Crystal record: Si8C2Sn5Ge (Amm2)

Si8C2Sn5Ge was built from Si4CGe3 (Pmm2; itself made from SiGe by substitution) by replacing 83.3% of the Ge by Sn in an ordered pattern.

Method
We optimised the atoms and lattice with plane-wave r2SCAN in VASP, keeping the symmetry. We then ran the hybrid HSE06 (VASP) on the result.

Computing times, on virtual CPUs of a shared Intel Xeon server
Method | k-points | One run
r2SCAN (VASP) | 5×5×4 | not given
r2SCAN (GPAW) | 5×5×4 | 22 min on 8 CPUs
HLE17 (VASP) | 5×5×4 | not given
HSE06 (VASP) | 6×6×4 | not given
One run is the wall time to compute the 16-atom cell from scratch, at fixed geometry with those k-points, plus any analysis of its bands, orbitals and charges, which differs between methods. HSE06 (VASP) takes its exact exchange from every second k-point along each axis.

A machine-learned potential finds that this structure, once disturbed, distorts and gains at least 27 meV per atom. The formation energy's elemental references include diamond-cubic C. HSE06 tends to make a metal's bands too wide and its moments too large, so a GGA is often nearer to measurement. The density of states is a broadened average over interpolated bands, and can be 20% or more from the value at the Fermi level itself.

Structure
The crystal is orthorhombic (Amm2). Its primitive cell in extended XYZ format, in Å:
16
Lattice="-3.8934 0 -5.5682 3.8934 0 -5.5682 0 -7.8723 0" pbc="T T T"
C 1.947 -3.936 -7.027
C -1.947 -3.936 -7.033
Si -3.8 0 -5.441
Si -0.094 0 -5.441
Si 1.947 -2.383 -8.148
Si -1.947 -2.301 -8.089
Si -0.038 -3.936 -0.499
Si 0.038 -3.936 -6.067
Si 1.947 -5.49 -8.148
Si -1.947 -5.571 -8.089
Sn -0.01 -2.177 -9.759
Sn 0.01 -2.177 -4.191
Sn -0.01 -5.696 -9.759
Sn 0.01 -5.696 -4.191
Sn 1.947 0 -6.977
Ge -1.947 0 -6.938

Properties
Formation energy (eV/atom): r2SCAN gives 0.387
Volume per atom (Å³): r2SCAN gives 21.33
Density of states within 0.4 eV of E_F (states/eV per atom): r2SCAN gives 0.16, HSE06 gives 0.09

It has no band gap in r2SCAN, and the states at the Fermi level are mainly Si p and Sn p. It has none in HSE06 either. The tight-binding model GFN1-xTB has no result, as it failed a test of convergence.

Stability
At 0 K, the machine-learned potential PET-OMAD-S finds it unstable, with imaginary vibration in a supercell of 64 atoms (down to 48i cm⁻¹). In r2SCAN it is unstable against its elements.